Relaxed structures: CuAlS2

In CuAlS2, a fraction x of the Al atoms was replaced by Ga. Every composition used one cell of 8 atoms with 2 of these sites, and the atoms and the lattice relaxed.

CuAlS2 (I-42d), relaxed in rev-vdW-DF2 (CP2K):
{"group": "I-42d", "cell": {"a": 5.325, "c": 10.514}, "sites": [["Al", "4b", 0, 0, 0.5], ["Cu", "4a", 0, 0, 0], ["S", "8d", 0.2432, 0.75, 0.625]]}

Cu2AlGaS4 (I-4), relaxed in PBE (Quantum ESPRESSO):
{"group": "I-4", "cell": {"a": 5.349, "c": 10.584}, "sites": [["Al", "2b", 0, 0, 0.5], ["Cu", "2a", 0, 0, 0], ["Cu", "2c", 0, 0.5, 0.25], ["Ga", "2d", 0, 0.5, 0.75], ["S", "8g", 0.2471, 0.2478, 0.3764]]}

Cu2AlGaS4 (I-4), relaxed in rev-vdW-DF2 (CP2K):
{"group": "I-4", "cell": {"a": 5.345, "c": 10.563}, "sites": [["Al", "2b", 0, 0, 0.5], ["Cu", "2a", 0, 0, 0], ["Cu", "2c", 0, 0.5, 0.25], ["Ga", "2d", 0, 0.5, 0.75], ["S", "8g", 0.2463, 0.2483, 0.3767]]}

CuGaS2 (I-42d), relaxed in PBE (Quantum ESPRESSO):
{"group": "I-42d", "cell": {"a": 5.361, "c": 10.624}, "sites": [["Cu", "4a", 0, 0, 0], ["Ga", "4b", 0, 0, 0.5], ["S", "8d", 0.2479, 0.75, 0.125]]}

CuGaS2 (I-42d), relaxed in rev-vdW-DF2 (CP2K):
{"group": "I-42d", "cell": {"a": 5.364, "c": 10.624}, "sites": [["Cu", "4a", 0, 0, 0], ["Ga", "4b", 0, 0, 0.5], ["S", "8d", 0.2467, 0.75, 0.125]]}
